Relaxed structures: Na2BaMgP2O8

In Na2BaMgP2O8, every Na atom was replaced by Li, K, Rb or Ag. Each began in the structure of Na2BaMgP2O8, and the atoms and the lattice relaxed within its symmetry.

Na2BaMgP2O8 (P-3m1), relaxed in PBEsol (VASP) (doubtful):
{"group": "P-3m1", "cell": {"a": 5.323, "c": 6.927}, "sites": [["Ba", "1b", 0, 0, 0.5], ["Mg", "1a", 0, 0, 0], ["Na", "2d", "1/3", "2/3", 0.1787], ["O", "2d", "1/3", "2/3", 0.5174], ["O", "6i", 0.1761, 0.3522, 0.8188], ["P", "2d", "1/3", "2/3", 0.7388]]}
